Relaxed structures: TaMo4CN4

In TaMo4CN4, every Mo atom was replaced by Ti, V or Ru. Each began in the structure of TaMo4CN4, and the atoms and the lattice relaxed within its symmetry.

TaTi4CN4 (P3m1), spin-polarized, relaxed in PBEsol:
{"group": "P3m1", "cell": {"a": 2.91, "c": 13.58}, "sites": [["C", "1a", 0, 0, 0.6977], ["N", "1a", 0, 0, 0.1038], ["N", "1a", 0, 0, 0.3018], ["N", "1a", 0, 0, 0.4969], ["N", "1a", 0, 0, 0.8996], ["Ta", "1b", "1/3", "2/3", 0.0008], ["Ti", "1b", "1/3", "2/3", 0.2055], ["Ti", "1b", "1/3", "2/3", 0.4013], ["Ti", "1b", "1/3", "2/3", 0.5981], ["Ti", "1b", "1/3", "2/3", 0.7944]]}

TaV4CN4 (P3m1), relaxed in r2SCAN:
{"group": "P3m1", "cell": {"a": 2.803, "c": 13.426}, "sites": [["C", "1a", 0, 0, 0.6954], ["N", "1a", 0, 0, 0.11], ["N", "1a", 0, 0, 0.3039], ["N", "1a", 0, 0, 0.4973], ["N", "1a", 0, 0, 0.8929], ["Ta", "1b", "1/3", "2/3", 0.0003], ["V", "1b", "1/3", "2/3", 0.2072], ["V", "1b", "1/3", "2/3", 0.4022], ["V", "1b", "1/3", "2/3", 0.5982], ["V", "1b", "1/3", "2/3", 0.7925]]}

TaV4CN4 (P3m1), relaxed in PBEsol:
{"group": "P3m1", "cell": {"a": 2.785, "c": 13.368}, "sites": [["C", "1a", 0, 0, 0.6953], ["N", "1a", 0, 0, 0.1105], ["N", "1a", 0, 0, 0.304], ["N", "1a", 0, 0, 0.4974], ["N", "1a", 0, 0, 0.8925], ["Ta", "1b", "1/3", "2/3", 0.0004], ["V", "1b", "1/3", "2/3", 0.2073], ["V", "1b", "1/3", "2/3", 0.4021], ["V", "1b", "1/3", "2/3", 0.5976], ["V", "1b", "1/3", "2/3", 0.7929]]}

TaRu4CN4 (P3m1), unstable to distortion according to a learned potential, relaxed in PBEsol:
{"group": "P3m1", "cell": {"a": 2.899, "c": 14.051}, "sites": [["C", "1a", 0, 0, 0.7014], ["N", "1a", 0, 0, 0.0914], ["N", "1a", 0, 0, 0.2827], ["N", "1a", 0, 0, 0.4925], ["N", "1a", 0, 0, 0.909], ["Ru", "1b", "1/3", "2/3", 0.2044], ["Ru", "1b", "1/3", "2/3", 0.42], ["Ru", "1b", "1/3", "2/3", 0.606], ["Ru", "1b", "1/3", "2/3", 0.7928], ["Ta", "1b", "1/3", "2/3", 0.9997]]}

TaRu4CN4 (P3m1), held on the lattice of TaMo4CN4, relaxed in r2SCAN:
{"group": "P3m1", "cell": {"a": 2.893, "c": 14.168}, "sites": [["C", "1a", 0, 0, 0.7018], ["N", "1a", 0, 0, 0.0908], ["N", "1a", 0, 0, 0.2821], ["N", "1a", 0, 0, 0.4918], ["N", "1a", 0, 0, 0.91], ["Ru", "1b", "1/3", "2/3", 0.2037], ["Ru", "1b", "1/3", "2/3", 0.4206], ["Ru", "1b", "1/3", "2/3", 0.607], ["Ru", "1b", "1/3", "2/3", 0.7924], ["Ta", "1b", "1/3", "2/3", 0.9998]]}

TaRu4CN4 (P3m1), held on the lattice of TaMo4CN4, relaxed in PBEsol:
{"group": "P3m1", "cell": {"a": 2.876, "c": 14.095}, "sites": [["C", "1a", 0, 0, 0.7013], ["N", "1a", 0, 0, 0.0914], ["N", "1a", 0, 0, 0.2831], ["N", "1a", 0, 0, 0.4942], ["N", "1a", 0, 0, 0.9086], ["Ru", "1b", "1/3", "2/3", 0.2036], ["Ru", "1b", "1/3", "2/3", 0.4201], ["Ru", "1b", "1/3", "2/3", 0.6059], ["Ru", "1b", "1/3", "2/3", 0.7924], ["Ta", "1b", "1/3", "2/3", 0.9994]]}
